Monoclinic IrCo2AgAl4 from first principles

IrCo2AgAl4 was derived from IrCo2NiAl4 (R-3m) by replacing Ni by Ag, then rearranging the Ag and Ir atoms into a pattern of space group C2.

Structure relaxed by PBEsol in our DFT code. Also run on that structure: the hybrid HSE06 (our DFT code). Relaxed separately: the machine-learned potential MACE-MPA-0.

Computing times, on virtual CPUs of a shared AMD EPYC server
Method | k-points | One run
PBEsol (our DFT code) | 5×5×5 | 1.8 min on 2 CPUs
r2SCAN (VASP) | 5×5×5 | not given
HISS (our DFT code) | 5×5×5 | 4 min on 12 CPUs
HSE06 (our DFT code) | 5×5×5 | 3 min on 12 CPUs
MACE-MPA-0 | n/a | under 1 s on 1 CPU
One run is the wall time to compute the 24-atom cell from scratch, at fixed geometry with those k-points, plus any analysis of its bands, orbitals and charges, which differs between methods.

The properties listed below are for a state with no moment on Co. HSE06 tends to make a metal's bands too wide and its moments too large, so a GGA is often nearer to measurement. The density of states is a broadened average over interpolated bands, and can be 20% or more from the value at the Fermi level itself.

data_IrCo2AgAl4
_symmetry_space_group_name_H-M 'C2'
_symmetry_Int_Tables_number 5
_cell_length_a 7.199
_cell_length_b 12.64
_cell_length_c 7.199
_cell_angle_alpha 90
_cell_angle_beta 108.47
_cell_angle_gamma 90
loop_
_atom_site_label
_atom_site_fract_x
_atom_site_fract_y
_atom_site_fract_z
Al1 0.3695 0.5008 0.1191
Al2 0.121 0.3296 0.8783
Al3 0.3729 0.1595 0.1267
Al4 0.3758 0.3288 0.6236
Al5 0.1286 0.1645 0.3707
Al6 0.1192 0.5017 0.3698
Co1 0.2511 0.4984 0.7483
Co2 0.2495 0.3301 0.2468
Co3 0.2467 0.6637 0.2454
Ag1 0 0.9971 0.5
Ag2 0 0.3322 0.5
Ir1 0 0.6668 0.5
Ag3 0 0.8307 0
Ir2 0 0.1636 0
Ir3 0 0.4944 0

Property | Method and value
Formation energy (eV/atom) | PBEsol gives −0.489, MACE-MPA-0 gives −0.482
Volume per atom (Å³) | PBEsol gives 12.95, MACE-MPA-0 gives 13.28
Bulk modulus (GPa) | MACE-MPA-0 gives 162
Density of states within 0.4 eV of E_F (states/eV per atom) | PBEsol gives 0.48, HSE06 gives 0.31

It has no band gap in PBEsol. It has none in HISS or HSE06 either.

At 0 K, MACE-MPA-0 finds no imaginary vibration at the zone centre.